Magnetic moments of MgZnMnO4 (Imma)

The starting structure is that of Zn2SnO4 (Imma), with Sn replaced by Mn, and the Zn on one of its sites replaced by Mg.

VASP relaxed the atoms and the lattice in PBE+U, with PBE PAW potentials (O, Mg, Mn_pv, Zn), a 520 eV cutoff, Gaussian smearing of 0.05 eV, U = 3.9 eV on Mn d and 5×5×5 k-points along the computed cell's own vectors. r2SCAN was run once at that geometry, with no U, from the same starting spins. The spins are collinear and spin–orbit coupling is left out, so no moment has an orbital part. An atom's moment is the part within a sphere round it, so the atoms' moments needn't add up to the cell's. In a test, such moments on V to Ni lay typically 0.2 to 0.4 μB from measured ordered moments. In a test, a search of spin orders like the one below ended with antiparallel spins for three in four known antiferromagnets, and with parallel ones for seven in eight ferromagnets.

Computing times, on virtual CPUs of a shared server
Method | k-points | Work | Runs | Total CPU time
PBE+U (VASP) | 5×5×5 | 1 cell of 28 atoms, relaxed | 6 | 4.3 h
r2SCAN (VASP) | 5×5×5 | 1 cell of 28 atoms, fixed geometry | 1 | 2.4 h
A total includes any relaxation, mostly from another method's geometry, and further runs for band edges, spin states, other properties or references, whose cells and meshes can differ.

The PBE+U formation energy is against the pure elements, each relaxed by the same method but with no U on Mn. It includes the fitted corrections of Wang et al. (2021) that the Materials Project uses: −0.687 eV for each O and −1.668 eV for each Mn. In a test on known compounds, such values lay typically 0.05 eV per atom from measured enthalpies, and over 0.18 in one case of ten. It doesn't show whether the crystal is stable against other compounds.

The crystal is orthorhombic (Imma). Its 28-atom cell in JSON:
{"lattice_angstrom": [[0.0, 5.9405, 0.0], [-2.9608, -2.9702, 4.2413], [8.8823, -2.9702, 4.2413]], "species": ["O", "O", "O", "O", "O", "O", "O", "O", "O", "O", "O", "O", "O", "O", "O", "O", "Mg", "Mg", "Mg", "Mg", "Mn", "Mn", "Mn", "Mn", "Zn", "Zn", "Zn", "Zn"], "fractional": [[0.7428, 0.0877, 0.3626], [0.2074, 0.0877, 0.3626], [0.7517, 0.8627, 0.1406], [0.7517, 0.6423, 0.361], [0.2483, 0.8577, 0.139], [0.2483, 0.6373, 0.3594], [0.7926, 0.4123, 0.1374], [0.2572, 0.4123, 0.1374], [0.7428, 0.5877, 0.8626], [0.2074, 0.5877, 0.8626], [0.7517, 0.3627, 0.6406], [0.7517, 0.1423, 0.861], [0.2483, 0.3577, 0.639], [0.2483, 0.1373, 0.8594], [0.7926, 0.9123, 0.6374], [0.2572, 0.9123, 0.6374], [0.0, 0.25, 0.25], [0.0, 0.5, 0.0], [0.0, 0.75, 0.75], [0.0, 0.0, 0.5], [0.5, 0.75, 0.25], [0.0, 0.75, 0.25], [0.5, 0.25, 0.75], [0.0, 0.25, 0.75], [0.3939, 0.2158, 0.0719], [0.6061, 0.2842, 0.4281], [0.3939, 0.7158, 0.5719], [0.6061, 0.7842, 0.9281]]}

Spin moments in μB, in the same order of atoms:
PBE+U: −0.02 −0.02 −0.08 −0.08 −0.08 −0.08 −0.02 −0.02 0.02 0.02 0.08 0.08 0.08 0.08 0.02 0.02 0.01 0.00 −0.01 0.00 3.16 3.16 −3.16 −3.16 0.00 0.00 0.00 0.00
r2SCAN: 0.02 0.02 −0.03 −0.03 −0.03 −0.03 0.02 0.02 −0.02 −0.02 0.03 0.03 0.03 0.03 −0.02 −0.02 0.01 0.00 −0.01 0.00 2.93 2.93 −2.93 −2.93 0.01 0.01 −0.01 −0.01

Net spin moment of the 28-atom cell: PBE+U gives 0.00 μB, r2SCAN gives 0.00 μB
Formation energy: PBE+U gives −2.229 eV/atom
Volume: PBE+U gives 10.66 Å³ per atom

In PBE+U the state given has antiparallel spins that cancel, and a gap at the computed k-points. Its spins started with sizes of 5 μB on Mn. The cell was doubled to hold this order. The crystal was first relaxed from a start with parallel spins, and two other patterns of signs were then tried at that geometry. The lower lay 2 meV per atom of Mn below the first state, so it was relaxed in its turn and is the one given. The first had parallel spins, with a net moment of 12.00 μB for this cell. So small a difference leaves the true order open. The relaxation kept the symmetry of the atoms and their starting spins. Any distortions of under 0.02 Å were then averaged out.